Crystal record: Au2Co7Sn3 (P3m1)

Au2Co7Sn3 was derived from Ag2Cu7Sn3 (P3m1; itself made from Cu3Sn by substitution) by replacing Cu by Co, then replacing Ag by Au.

How was it computed?
VASP relaxed the cell in PBEsol, with PBE PAW potentials (Co, Sn_d, Au), a 450 eV cutoff, Gaussian smearing of 0.1 eV. A copy was also relaxed with the machine-learned potential PET-OMat-S.

Computing times, on virtual CPUs of a shared server
Method | k-points | One run
PBEsol (VASP) | 8×8×3 | 2.4 min on 8 CPUs
PET-OMat-S | n/a | under 1 s on 1 CPU
One run is the wall time to compute the 12-atom cell from scratch, at fixed geometry with those k-points, plus any analysis of its bands, orbitals and charges, which differs between methods.

A machine-learned potential finds that this structure, once disturbed, distorts and gains at least 32 meV per atom. The density of states is a broadened average over interpolated bands, and can be 20% or more from the value at the Fermi level itself. The spins were started parallel, and another order may lie lower.

Where are the atoms?
data_Au2Co7Sn3
_symmetry_space_group_name_H-M 'P3m1'
_symmetry_Int_Tables_number 156
_cell_length_a 4.162
_cell_length_b 4.162
_cell_length_c 11.276
_cell_angle_alpha 90
_cell_angle_beta 90
_cell_angle_gamma 120
loop_
_atom_site_label
_atom_site_fract_x
_atom_site_fract_y
_atom_site_fract_z
Co1 0.3333 0.6667 0.8224
Co2 0 0 0.7473
Co3 0.6667 0.3333 0.8953
Co4 0 0 0.5184
Co5 0.6667 0.3333 0.4586
Co6 0.3333 0.6667 0.5987
Co7 0.3333 0.6667 0.0354
Au1 0.6667 0.3333 0.1395
Au2 0 0 0.2603
Sn1 0 0 0.9759
Sn2 0.6667 0.3333 0.6758
Sn3 0.3333 0.6667 0.3725

What is known of its stability?
At 0 K, PET-OMat-S finds almost no stiffness against one strain. In PBEsol it is unstable against its elements.

What does the calculation predict?
Property | PBEsol | PET-OMat-S
Formation energy (eV/atom) | 0.115 | 0.135
Spin moment per atom (μB) | 0.71 | n/a
Volume per atom (Å³) | 14.10 | 14.83
Density of states within 0.4 eV of E_F (states/eV per atom) | 1.12 | n/a

It has no band gap in PBEsol, and the states at the Fermi level are mainly Co d.